Relaxed structures: SrI4

One point defect at a time was put into SrI4: I vacancy (next to 1 I and 3 Sr); I interstitial. The perfect cell has 30 atoms. Its lattice was held, and the atoms relaxed.

SrI4 (P-1), relaxed in HSE06:
{"group": "P-1", "cell": {"a": 6.357, "b": 8.969, "c": 9.352, "alpha": 68.57, "beta": 85.27, "gamma": 69.86}, "sites": [["I", "2i", 0.0953, 0.6628, 0.6135], ["I", "2i", 0.2159, 0.5019, 0.1593], ["I", "2i", 0.284, 0.9714, 0.8611], ["I", "2i", 0.3831, 0.8149, 0.4213], ["Sr", "2i", 0.147, 0.1715, 0.109]]}

SrI4 (P-1), relaxed in r2SCAN:
{"group": "P-1", "cell": {"a": 6.352, "b": 8.873, "c": 9.091, "alpha": 69.67, "beta": 86.29, "gamma": 70.18}, "sites": [["I", "2i", 0.0911, 0.6549, 0.6138], ["I", "2i", 0.223, 0.5097, 0.1599], ["I", "2i", 0.2791, 0.9722, 0.8529], ["I", "2i", 0.3853, 0.811, 0.4239], ["Sr", "2i", 0.1544, 0.1708, 0.112]]}

A neutral I vacancy (next to 1 I and 3 Sr) in SrI4 (P-1), 30-atom cell, spin-polarized, relaxed in HSE06:
29
Lattice="-5.5436 3.3262 8.7338 4.0622 -5.1188 8.6521 9.4665 8.3972 0.0055" pbc="T T T"
Sr 1.523 2.22 1.414
I 7.094 4.153 3.277
I 2.239 -0.286 3.597
I 0.413 3.936 3.916
I 5.021 3.466 4.982
I 0.106 -0.826 5.315
I 3.128 7.556 5.278
I -2.15 3.11 5.673
I 0.805 6.844 7.182
I 4.262 -1.515 7.313
I 8.729 2.775 7.251
I 7.267 7.104 7.389
I 2.589 2.637 7.482
Sr -0.428 1.452 7.792
Sr 5.723 1.466 7.788
Sr 8.797 5.098 9.609
Sr 2.358 5.156 9.627
I 12.05 3.886 9.653
I -0.885 4.006 9.85
I 5.606 4.1 9.853
I 3.838 8.136 9.868
I 7.285 -0.195 10.037
I 0.962 -0.444 10.137
I 8.031 7.416 12.006
I 9.37 3.094 12.283
I 3.056 3.202 12.294
I 5.842 6.814 13.645
I 0.958 2.521 14.015
Sr 6.124 4.698 16.304

A neutral I vacancy (next to 1 I and 3 Sr) in SrI4 (P-1), 30-atom cell, spin-polarized, relaxed in PBEsol:
29
Lattice="-5.5022 3.1836 8.2704 3.9492 -5.1345 8.2302 9.1851 8.1254 -0.1603" pbc="T T T"
Sr 1.579 2.062 1.225
I 6.941 4.04 3.007
I 2.215 -0.353 3.415
I 4.776 3.308 4.652
I 2.889 7.207 4.91
I -0.016 -0.969 5.046
I -2.038 3.155 5.278
I 8.386 2.521 6.702
I 0.534 6.52 6.761
I 3.96 -1.704 6.9
I 2.362 2.438 6.902
I 6.828 6.679 6.863
Sr 5.411 1.248 7.286
Sr -0.625 1.292 7.377
Sr 8.559 4.824 9.011
Sr 2.289 4.921 9.04
I 11.686 3.585 9.187
I 3.776 7.852 9.237
I 7.186 -0.36 9.404
I -0.864 3.808 9.45
I 5.417 3.818 9.353
I 0.977 -0.476 9.616
I -1.461 -1.008 11.411
I 9.096 2.783 11.555
I 2.937 2.939 11.591
I 4.483 -1.098 11.674
I 5.469 6.456 12.831
I 0.743 2.204 13.219
Sr 5.777 4.311 15.368

A neutral I vacancy (next to 1 I and 3 Sr) in SrI4 (P-1), 30-atom cell, spin-polarized, relaxed in r2SCAN:
29
Lattice="-5.6315 3.2325 8.5648 4.0037 -5.1833 8.4862 9.4176 8.2813 -0.167" pbc="T T T"
Sr 1.575 2.131 1.321
I 7.091 4.118 3.095
I 2.219 -0.341 3.542
I 4.947 3.393 4.769
I 2.974 7.358 5.081
I 0.003 -0.934 5.209
I -2.154 3.134 5.503
I 8.605 2.607 6.947
I 0.626 6.66 6.982
I 4.13 -1.698 7.092
I 7.077 6.864 7.075
I 2.455 2.484 7.2
Sr 5.583 1.328 7.505
Sr -0.571 1.348 7.621
Sr 8.713 4.918 9.309
I 11.943 3.715 9.401
Sr 2.304 5.002 9.36
I 5.522 3.939 9.599
I 3.797 7.996 9.56
I 7.244 -0.312 9.723
I -0.926 3.884 9.711
I 0.917 -0.483 9.953
I 7.889 7.257 11.609
I 9.221 2.884 11.949
I 2.942 3.027 11.991
I 4.454 -1.192 12.172
I 5.651 6.597 13.226
I 0.766 2.287 13.661
Sr 5.921 4.459 15.854

A neutral I interstitial in SrI4 (P-1), 30-atom cell, spin-polarized, relaxed in HSE06:
31
Lattice="-5.5436 3.3262 8.7338 4.0622 -5.1188 8.6521 9.4665 8.3972 0.0055" pbc="T T T"
Sr 6.431 6.131 0.628
Sr 1.666 1.855 0.985
I 7.134 4.053 3.418
I 2.124 -0.165 3.731
I 4.917 3.45 5.032
I -1.383 3.522 5.183
I -0.034 -0.72 5.419
I 3.221 6.936 5.492
I 8.64 2.848 7.274
I 4.14 -1.315 7.401
I -3.629 2.902 7.356
I 2.437 2.644 7.494
I 7.173 7.106 7.502
I 0.59 6.678 7.649
Sr 5.643 1.593 7.815
Sr -0.684 1.572 7.9
I 12.045 3.99 9.386
Sr 8.815 5.14 9.652
Sr 2.395 5.007 9.773
I 7.338 -0.315 9.917
I 5.603 4.064 9.979
I 0.991 -0.378 10.052
I 3.807 8.049 10.105
I -0.739 3.848 10.287
I -1.333 -0.648 11.943
I 9.526 2.831 11.896
I 4.788 -1.03 12.115
I 3.049 3.088 12.46
I 5.981 7.427 13.758
I 0.882 2.549 14.154
I 6.602 4.518 14.155

A neutral I interstitial in SrI4 (P-1), 30-atom cell, spin-polarized, relaxed in PBEsol:
31
Lattice="-5.5022 3.1836 8.2704 3.9492 -5.1345 8.2302 9.1851 8.1254 -0.1603" pbc="T T T"
Sr 6.299 5.966 0.369
Sr 1.722 1.846 0.92
I 6.997 3.968 3.083
I 5.35 7.715 3.05
I 2.174 -0.251 3.491
I 4.709 3.307 4.648
I -1.523 3.322 4.874
I -0.052 -0.877 5.126
I 3.12 6.476 5.263
I 8.338 2.667 6.713
I 2.263 2.43 6.89
I 3.917 -1.498 6.98
I -3.744 2.655 6.968
I 6.824 6.669 6.959
I 0.236 6.363 7.089
Sr 5.386 1.395 7.313
Sr -0.802 1.379 7.466
I 11.73 3.761 8.883
Sr 2.306 4.865 9.031
Sr 8.586 4.887 9.11
I 3.728 7.839 9.34
I 7.153 -0.36 9.408
I 5.42 3.856 9.439
I 0.978 -0.377 9.596
I -0.75 3.698 9.751
I 4.604 -1.118 11.445
I -1.42 -0.759 11.415
I 2.918 2.924 11.646
I 5.514 6.899 12.948
I 0.709 2.292 13.303
I 6.262 4.041 13.479

A neutral I interstitial in SrI4 (P-1), 30-atom cell, spin-polarized, relaxed in r2SCAN:
31
Lattice="-5.6315 3.2325 8.5648 4.0037 -5.1833 8.4862 9.4176 8.2813 -0.167" pbc="T T T"
Sr 6.417 6.067 0.449
Sr 1.706 1.85 0.955
I 5.45 7.873 3.125
I 7.146 4.02 3.215
I 2.133 -0.231 3.623
I 4.869 3.361 4.802
I -1.51 3.406 5.029
I -0.085 -0.834 5.285
I 3.171 6.705 5.369
I 8.531 2.713 6.964
I 4.035 -1.46 7.19
I 2.332 2.5 7.201
I -3.764 2.765 7.174
I 7.029 6.859 7.159
I 0.377 6.482 7.376
Sr 5.532 1.469 7.554
Sr -0.79 1.456 7.699
I 11.965 3.85 9.11
Sr 8.732 4.982 9.365
Sr 2.323 4.888 9.452
I 7.273 -0.375 9.676
I 5.524 3.947 9.718
I 3.744 7.948 9.721
I 0.918 -0.398 9.899
I -0.807 3.746 10.065
I 4.667 -1.136 11.83
I -1.471 -0.752 11.755
I 2.933 2.932 12.117
I 5.717 7.131 13.344
I 0.714 2.339 13.792
I 6.408 4.232 13.854
